Lu4Mn7Ge6 (Im-3m)

The starting structure is that of Lu4Os7Ge6 (Im-3m), with Os replaced by Mn.

VASP relaxed the atoms and the lattice in PBE, with PBE PAW potentials (Mn_pv, Ge_d, Lu_3), a 520 eV cutoff, Gaussian smearing of 0.1 eV and 5×5×5 k-points along the computed cell's own vectors. The spins are collinear and spin–orbit coupling is left out, so no moment has an orbital part. An atom's moment is the part within a sphere round it, so the atoms' moments needn't add up to the cell's. In a test, such moments on V to Ni lay typically 0.2 to 0.4 μB from measured ordered moments. In a test, a search of spin orders like the one below ended with antiparallel spins for three in four known antiferromagnets, and with parallel ones for seven in eight ferromagnets.

Computing times, on virtual CPUs of a shared Intel Xeon server
Method | k-points | Work | Runs | Total CPU time
PBE (VASP) | 5×5×5 | 1 cell of 17 atoms, relaxed | 6 | 3.1 h
A total includes any relaxation, mostly from another method's geometry, and further runs for band edges, spin states, other properties or references, whose cells and meshes can differ.

The PBE formation energy is against the pure elements, each relaxed by the same method, and has no fitted corrections. In a test on known compounds, such values lay typically 0.05 eV per atom from measured enthalpies, and over 0.18 in one case of ten. It doesn't show whether the crystal is stable against other compounds.

Net spin moment of the 17-atom cell: PBE gives 10.27 μB
Formation energy: PBE gives −0.382 eV/atom
Volume: PBE gives 16.61 Å³ per atom

In PBE the state given has antiparallel spins that don't cancel, and no gap or one of under 0.1 eV. Its spins started with sizes of 4 μB on Mn. The crystal was first relaxed from a start with parallel spins, and two other patterns of signs were then tried at that geometry. The lower lay 7 meV per atom of Mn below the first state, so it was relaxed in its turn and is the one given. The first had parallel spins, with a net moment of 16.64 μB for this cell. So small a difference leaves the true order open. The relaxation kept the symmetry of the atoms and their starting spins. Any distortions of under 0.02 Å were then averaged out.

The crystal is cubic, Im-3m (No. 229), with a = 8.266 Å. These and the sites are of the conventional cell, and the computed one has 17 atoms.

Element | Site | Position | Spin moment in PBE (μB)
Mn | 12d | 0, 1/4, 1/2 | 2.46
Mn | 2a | 0, 0, 0 | −3.32
Ge | 12e | 0, 0, 0.3203 | −0.05
Lu | 8c | 1/4, 1/4, 1/4 | −0.18